Relaxed structures: Cd7HgSe7Te

One point defect at a time was put into Cd7HgSe7Te: Se vacancy (site 5 of 7); Cd vacancy (site 1 of 7); H interstitial. The perfect cell has 32 atoms. Its lattice was held, and the atoms relaxed.

Cd7HgSe7Te (Cm), relaxed in r2SCAN:
{"group": "Cm", "cell": {"a": 29.583, "b": 4.383, "c": 7.582, "beta": 104.84}, "sites": [["Cd", "2a", 0.0003, 0, 0.6676], ["Cd", "2a", 0.1258, 0.5, 0.9561], ["Cd", "2a", 0.127, 0, 0.4626], ["Cd", "2a", 0.2478, 0.5, 0.4149], ["Cd", "2a", 0.2504, 0, 0.9157], ["Cd", "2a", 0.3712, 0.5, 0.2192], ["Cd", "2a", 0.3723, 0, 0.6917], ["Hg", "2a", 0.0047, 0.5, 0.1718], ["Se", "2a", 0.0325, 0.5, 0.8606], ["Se", "2a", 0.0341, 0, 0.3729], ["Se", "2a", 0.155, 0.5, 0.3205], ["Se", "2a", 0.1571, 0, 0.8247], ["Se", "2a", 0.2785, 0.5, 0.1139], ["Se", "2a", 0.2792, 0, 0.6091], ["Se", "2a", 0.4065, 0.5, 0.5753], ["Te", "2a", 0.4064, 0, 0.0716]]}

Cd7HgSe7Te (Cm), relaxed in PBEsol:
{"group": "Cm", "cell": {"a": 29.331, "b": 4.345, "c": 7.514, "beta": 104.83}, "sites": [["Cd", "2a", 0.0003, 0, 0.6674], ["Cd", "2a", 0.1258, 0.5, 0.9558], ["Cd", "2a", 0.127, 0, 0.4629], ["Cd", "2a", 0.2477, 0.5, 0.4147], ["Cd", "2a", 0.2505, 0, 0.9158], ["Cd", "2a", 0.3713, 0.5, 0.2193], ["Cd", "2a", 0.3723, 0, 0.6919], ["Hg", "2a", 0.0047, 0.5, 0.1718], ["Se", "2a", 0.0325, 0.5, 0.8606], ["Se", "2a", 0.034, 0, 0.3726], ["Se", "2a", 0.1549, 0.5, 0.3203], ["Se", "2a", 0.1572, 0, 0.825], ["Se", "2a", 0.2786, 0.5, 0.114], ["Se", "2a", 0.2792, 0, 0.6089], ["Se", "2a", 0.4065, 0.5, 0.5757], ["Te", "2a", 0.4064, 0, 0.0716]]}

A neutral Se vacancy (site 5 of 7) in Cd7HgSe7Te (Cm), 32-atom cell, relaxed in r2SCAN:
31
Lattice="-1.9459 4.3827 7.3279 1.9459 4.3827 -7.3279 -12.8473 -2.1913 -7.3309" pbc="T T T"
Cd -7.888 2.201 -11.045
Se -9.665 2.169 -9.09
Cd -8.917 4.355 -7.772
Cd -8.961 0.024 -7.668
Cd -4.689 2.189 -7.441
Se -6.368 4.333 -6.893
Cd -2.507 3.864 -6.036
Te -10.646 -0.049 -5.393
Te -10.501 4.423 -5.424
Se 0.118 4.335 -5.247
Cd -6.34 -0.064 -4.206
Cd -6.353 4.443 -4.214
Cd -9.969 2.175 -3.837
Se -3.709 0.099 -3.625
Se -3.719 4.29 -3.627
Se -7.395 2.188 -3.183
Se -7.284 6.574 -2.915
Cd -2.705 6.575 -2.904
Cd 0.595 4.369 -2.578
Cd -3.204 2.196 -1.987
Se -11.572 2.209 -1.739
Se -0.568 2.188 -1.538
Se -0.497 6.576 -1.53
Cd -7.174 2.201 -0.508
Se -4.628 2.197 0.248
Se -8.328 4.438 0.449
Hg -0.555 2.194 1.166
Cd -4.431 4.872 1.296
Hg -0.379 6.595 1.354
Se -1.792 4.443 2.094
Cd -1.313 4.394 4.772

A neutral Se vacancy (site 5 of 7) in Cd7HgSe7Te (Cm), 32-atom cell, relaxed in PBEsol:
31
Lattice="-1.9283 4.3446 7.2622 1.9283 4.3446 -7.2622 -12.7383 -2.1723 -7.2671" pbc="T T T"
Cd -7.821 2.183 -10.943
Se -9.586 2.15 -9.005
Cd -8.841 4.318 -7.695
Cd -8.882 0.024 -7.598
Cd -4.644 2.168 -7.355
Se -6.308 4.293 -6.829
Cd -2.493 3.838 -5.977
Te -10.417 4.391 -5.376
Te -10.557 -0.051 -5.345
Se 0.117 4.295 -5.213
Cd -6.293 -0.068 -4.162
Cd -6.309 4.409 -4.172
Cd -9.887 2.161 -3.809
Se -3.683 0.099 -3.594
Se -3.695 4.249 -3.593
Se -7.335 2.169 -3.152
Se -7.225 6.516 -2.869
Cd -2.689 6.517 -2.861
Cd 0.594 4.322 -2.571
Cd -3.177 2.175 -1.971
Se -11.473 2.19 -1.722
Se -0.562 2.168 -1.526
Se -0.475 6.519 -1.525
Cd -7.105 2.181 -0.5
Se -4.578 2.177 0.256
Se -8.251 4.399 0.448
Hg -0.549 2.171 1.155
Cd -4.399 4.833 1.286
Hg -0.383 6.534 1.289
Se -1.777 4.404 2.062
Cd -1.293 4.365 4.713

A neutral Cd vacancy (site 1 of 7) in Cd7HgSe7Te (Cm), 32-atom cell, relaxed in r2SCAN:
31
Lattice="-1.9459 4.3827 7.3279 1.9459 4.3827 -7.3279 -12.8473 -2.1913 -7.3309" pbc="T T T"
Cd -8.053 2.109 -11.105
Cd -12.148 2.174 -9.77
Se -9.617 2.267 -9.012
Cd -9.003 0 -7.825
Cd -5.326 2.282 -7.839
Se -6.622 4.386 -6.949
Hg -13.067 4.373 -6.163
Cd -2.183 4.371 -5.797
Te -10.337 4.383 -5.697
Te -10.557 0.004 -5.416
Se 0.414 4.334 -5.123
Cd -6.239 4.382 -4.357
Cd -6.348 0 -4.287
Cd -9.993 2.279 -3.776
Se -3.671 4.382 -3.581
Se -7.398 2.215 -3.206
Se -7.403 6.55 -3.212
Cd -14.09 2.206 -2.446
Cd -3.17 6.587 -2.156
Cd -3.182 2.18 -2.149
Se -11.561 2.116 -1.687
Se -0.576 2.187 -1.499
Se -0.566 6.575 -1.535
Cd -7.258 2.103 -0.503
Se -4.635 2.185 0.099
Se -4.647 6.581 0.075
Se -8.403 4.383 0.37
Hg -0.438 2.195 1.198
Cd -4.161 4.395 1.526
Se -1.558 4.426 2.202
Se -5.675 4.385 3.727

A neutral Cd vacancy (site 1 of 7) in Cd7HgSe7Te (Cm), 32-atom cell, relaxed in PBEsol:
31
Lattice="-1.9283 4.3446 7.2622 1.9283 4.3446 -7.2622 -12.7383 -2.1723 -7.2671" pbc="T T T"
Cd -7.999 2.067 -11.014
Cd -12.03 2.155 -9.68
Se -9.524 2.281 -8.908
Cd -8.941 -0.001 -7.772
Cd -5.292 2.27 -7.761
Se -6.617 4.349 -6.895
Hg -12.942 4.334 -6.116
Te -10.217 4.344 -5.691
Cd -2.15 4.332 -5.74
Te -10.456 0.003 -5.363
Se 0.426 4.294 -5.076
Cd -6.308 0.001 -4.251
Cd -6.192 4.343 -4.323
Cd -9.921 2.281 -3.75
Se -3.644 4.343 -3.552
Se -7.344 2.199 -3.173
Se -7.348 6.49 -3.18
Cd -13.955 2.187 -2.424
Cd -3.153 2.16 -2.128
Cd -3.146 6.531 -2.137
Se -11.452 2.063 -1.649
Se -0.566 2.168 -1.485
Se -0.56 6.517 -1.526
Cd -7.203 2.078 -0.491
Se -4.599 2.165 0.101
Se -4.614 6.526 0.076
Se -8.341 4.344 0.363
Hg -0.418 2.177 1.188
Cd -4.118 4.358 1.515
Se -1.533 4.39 2.181
Se -5.634 4.348 3.692

A neutral H interstitial in Cd7HgSe7Te (Cm), 32-atom cell, relaxed in r2SCAN:
33
Lattice="-1.9459 4.3827 7.3279 1.9459 4.3827 -7.3279 -12.8473 -2.1913 -7.3309" pbc="T T T"
Cd -7.983 2.021 -11.209
Cd -12.045 2.192 -9.773
Se -9.52 2.213 -9.049
Cd -5.2 2.206 -7.876
Cd -8.891 0.004 -7.729
Cd -8.987 4.379 -7.557
Se -6.41 4.38 -6.91
Hg -12.894 0.016 -6.38
Cd -2.217 4.488 -5.741
Te -10.9 4.4 -5.523
Te -10.357 -0.012 -5.36
Se 0.343 4.783 -5.046
Cd -6.311 -0.004 -4.273
Cd -6.225 4.389 -4.25
Cd -9.958 2.358 -3.922
Se -3.664 4.402 -3.519
Se -7.389 2.214 -3.266
Se -7.361 6.555 -3.205
Cd -13.97 2.187 -2.444
Cd -3.139 2.179 -2.155
Cd -3.316 6.588 -2.061
Se -11.447 2.17 -1.726
Se -0.494 2.182 -1.646
Se -0.575 6.578 -1.607
Cd -7.224 2.172 -0.622
H -0.39 6.577 -0.144
Se -4.649 2.186 0.031
Se -4.589 6.581 0.243
Se -8.3 4.382 0.389
Cd -4.196 4.28 1.587
Hg -1.332 6.567 2.247
Se -1.628 3.97 2.287
Se -5.672 4.367 3.792

A neutral H interstitial in Cd7HgSe7Te (Cm), 32-atom cell, relaxed in PBEsol:
33
Lattice="-1.9283 4.3446 7.2622 1.9283 4.3446 -7.2622 -12.7383 -2.1723 -7.2671" pbc="T T T"
Cd -7.932 2.004 -11.116
Cd -11.948 2.177 -9.69
Se -9.443 2.193 -8.969
Cd -5.156 2.186 -7.811
Cd -8.816 0.005 -7.656
Cd -8.907 4.342 -7.502
Se -6.356 4.342 -6.851
Hg -12.796 0.014 -6.347
Cd -2.199 4.444 -5.681
Te -10.825 4.364 -5.494
Te -10.28 -0.01 -5.315
Se 0.339 4.747 -5.003
Cd -6.264 -0.007 -4.235
Cd -6.17 4.354 -4.214
Cd -9.883 2.342 -3.897
Se -3.634 4.371 -3.479
Se -7.335 2.197 -3.246
Se -7.314 6.496 -3.183
Cd -13.85 2.167 -2.426
Cd -3.125 2.161 -2.134
Cd -3.265 6.533 -2.023
Se -11.347 2.155 -1.714
Se -0.497 2.163 -1.65
Se -0.558 6.524 -1.584
Cd -7.163 2.155 -0.623
H -0.35 6.52 -0.099
Se -4.613 2.167 0.04
Se -4.555 6.523 0.249
Se -8.229 4.344 0.386
Cd -4.164 4.248 1.584
Hg -1.245 6.501 2.208
Se -1.621 3.915 2.27
Se -5.632 4.324 3.767
